Relaxed structures: BaAgCrTe3

Films of BaAgCrTe3 were cut with (001) or (010) faces. Each has the bulk's composition, and bare surfaces. Indices refer to the conventional cell of the ordered crystal (P21/m). The in-plane lattice was held at the bulk's, and all atoms relaxed.

The (001) surface of BaAgCrTe3 (P21/m), 9.5 Å film, spin-polarized, relaxed in PBEsol:
12
Lattice="8.0755 0 0 0 4.2742 0 0 0 20.2487" pbc="T T F"
Te 1.799 1.069 6.432
Te 5.2 1.069 6.527
Cr 3.428 3.206 6.986
Ba 7.617 3.206 7.885
Ag 4.755 1.069 9.239
Te 2.96 3.206 9.623
Te 7.288 1.069 10.626
Ag 5.494 3.206 11.01
Ba 2.631 1.069 12.363
Cr 6.821 1.069 13.263
Te 5.048 3.206 13.721
Te 0.374 3.206 13.817

The (010) surface of BaAgCrTe3 (P21/m), 8.5 Å film, spin-polarized, relaxed in PBEsol:
24
Lattice="9.993 -0.0001 0 -2.3858 7.715 0 0 0 19.411" pbc="T T F"
Te 7.311 5.75 6.161
Te 2.839 4.325 6.397
Te 3.609 0.766 6.473
Ag 0.936 0.477 6.644
Ba 6.922 1.792 6.568
Cr 4.966 5.404 7.276
Ba 0.277 5.697 8.18
Cr 2.782 2.491 8.414
Te -0.152 2.193 8.48
Ag 6.862 7.062 8.684
Te 5.267 3.418 8.926
Te 4.106 7.107 9.001
Te 3.501 0.608 10.41
Te 2.34 4.297 10.485
Ag 0.745 0.653 10.727
Te 7.76 5.522 10.931
Cr 4.825 5.224 10.997
Ba 7.33 2.018 11.231
Cr 2.641 2.311 12.135
Ba 0.685 5.923 12.843
Ag 6.671 7.238 12.767
Te 3.998 6.949 12.938
Te 4.768 3.389 13.014
Te 0.297 1.965 13.249
